Monoclinic TaMoIr3Co3 from first principles

This crystal was derived from TiMoIr3Co3 (Pm; itself made from TaMoCo6 by substitution) by replacing Ti by Ta.

PBE: plane-wave DFT, gave the structure
MACE-MPA-0: machine-learned potential, relaxed for itself
r2SCAN: meta-GGA DFT, at the PBE geometry

Computing times, on virtual CPUs of a shared Intel Xeon (Granite Rapids) server
Method | k-points | One run
PBE | 8×8×8 | 1.7 min on 16 CPUs
r2SCAN | 8×8×8 | 3 min on 8 CPUs
MACE-MPA-0 | n/a | under 1 s on 1 CPU
One run is the wall time to compute the 8-atom cell from scratch, at fixed geometry with those k-points, plus any analysis of its bands, orbitals and charges, which differs between methods.

The density of states is a broadened average over interpolated bands, and can be 20% or more from the value at the Fermi level itself. Bulk TaMoIr3Co3 was computed with parallel spins. At its relaxed geometry under PBE, the lower of two antiparallel starts ends within 15 meV per magnetic atom, so the true order is left open.

The crystal is monoclinic, Pm (No. 6), with a = 5.372 Å, b = 4.290 Å, c = 5.387 Å, β = 119.8°. Its sites are Ta 1b (0.660, 1/2, 0.329); Co 1a (0.322, 0, 0.167), 1b (0.170, 1/2, 0.332), 1b (0.666, 1/2, 0.832); Mo 1a (0.336, 0, 0.658); Ir 1a (0.832, 0, 0.677), 1a (0.843, 0, 0.163), 1b (0.172, 1/2, 0.841).

Property | PBE | MACE-MPA-0 | r2SCAN
Formation energy (eV/atom) | −0.328 | −0.301 | n/a
Spin moment per atom (μB) | 0.10 | n/a | 0.36
Volume per atom (Å³) | 13.47 | 13.47 | n/a
Bulk modulus (GPa) | n/a | 285 | n/a
Density of states at E_F (states/eV per atom) | 0.71 | n/a | 0.53

It has no band gap in PBE, and the states at the Fermi level are mainly Co d and Ir d.

At 0 K, MACE-MPA-0 finds no imaginary vibration in a supercell of 64 atoms.